Relaxed structures: FeGa2Te4

Biaxial strain was applied to FeGa2Te4 in the (001) plane. Positive strain is tensile. The atoms and the rest of the lattice relaxed, so that the only stress is the imposed one.

FeGa2Te4 (P-42m), +1% biaxial strain in the (001) plane, spin-polarized, not the ground state, relaxed in PBEsol (VASP):
{"group": "P-42m", "cell": {"a": 5.909, "c": 5.892}, "sites": [["Fe", "1a", 0, 0, 0], ["Ga", "2f", 0, 0.5, 0.5], ["Te", "4n", 0.2627, 0.2627, 0.223]]}

FeGa2Te4 (P-42m), +2% biaxial strain in the (001) plane, spin-polarized, not the ground state, relaxed in PBEsol (VASP):
{"group": "P-42m", "cell": {"a": 5.968, "c": 5.829}, "sites": [["Fe", "1a", 0, 0, 0], ["Ga", "2f", 0, 0.5, 0.5], ["Te", "4n", 0.2617, 0.2617, 0.2222]]}

FeGa2Te4 (P-42m), +3% biaxial strain in the (001) plane, spin-polarized, not the ground state, relaxed in PBEsol (VASP):
{"group": "P-42m", "cell": {"a": 6.026, "c": 5.762}, "sites": [["Fe", "1a", 0, 0, 0], ["Ga", "2f", 0, 0.5, 0.5], ["Te", "4n", 0.2606, 0.2606, 0.2213]]}

FeGa2Te4 (P-42m), +3% biaxial strain in the (001) plane, other dimensions held, spin-polarized, not the ground state, relaxed in PBEsol (VASP):
{"group": "P-42m", "cell": {"a": 6.026, "c": 5.955}, "sites": [["Fe", "1a", 0, 0, 0], ["Ga", "2f", 0, 0.5, 0.5], ["Te", "4n", 0.2584, 0.2584, 0.2267]]}
